Trigonal Be6Te5O from first principles

This crystal was modelled from BeO (P63mc) by replacing 83.3% of the O by Te in an ordered pattern.

Method
We optimised the atoms and lattice with plane-wave r2SCAN in VASP, keeping the symmetry. We then ran the hybrid HSE06 (VASP) on the result. For comparison we relaxed it with PBEsol (VASP).

Computing times, on virtual CPUs of a shared Intel Xeon server
Method | k-points | One run
r2SCAN (VASP) | 4×4×4 | 2.6 min on 1 CPU
PBEsol (VASP) | 4×4×4 | 58 s on 1 CPU
DD-PBE0 (VASP) | 2×2×2 | 1.7 min on 1 CPU
HSE06 (VASP) | 2×2×2 | 2 min on 1 CPU
One run is the wall time to compute the 12-atom cell from scratch, at fixed geometry with those k-points, plus any analysis of its bands, orbitals and charges, which differs between methods. One run of DD-PBE0 (VASP) leaves out the run for its permittivity.

Spin-orbit coupling is left out of the properties listed below, though the crystal holds Te. The thermal expansion is from quasi-harmonic theory to first order, for the perfect crystal. Against 74 measured crystals, r2SCAN's mean coefficient was typically 10% off, and one time in ten 30% or more. PBEsol's was no worse, at 9% and 21%. The phonons were computed in supercells, with k-meshes of their own. The learned potential's expansion is only a rough guide: typically 10% off PBEsol's, and at times a third or more.

Structure
{"space_group": "P31m (No. 157)", "abc_angstrom": [6.57, 6.57, 6.182], "angles": [90, 90, 120], "sites": [["Be", "3c", 0, 0.7522, 0.0235], ["Be", "2b", 0.3333, 0.6667, 0.5125], ["Be", "1a", 0, 0, 0.4001], ["Te", "3c", 0, 0.689, 0.6235], ["Te", "2b", 0.3333, 0.6667, 0.1239], ["O", "1a", 0, 0, 0.1182]]}

Stability
At 0 K, r2SCAN finds no imaginary vibration at the zone centre. Its r2SCAN energy of mixing from BeO and BeTe in the P63mc structure is +212 meV/atom.

Properties
Method | Band gap (eV) | Formation energy (eV/atom) | Volume per atom (Å³) | Mean linear thermal expansion coefficient at 300 K (10⁻⁶/K)
r2SCAN | 1.72 | −0.673 | 19.26 | 8.77
HSE06 | 2.10 | n/a | n/a | n/a
PBEsol | 1.27 | −0.581 | 18.77 | 8.11

In r2SCAN the gap is indirect; the valence edge is mainly Te p; the conduction edge is mainly Be s, Be p and Te d.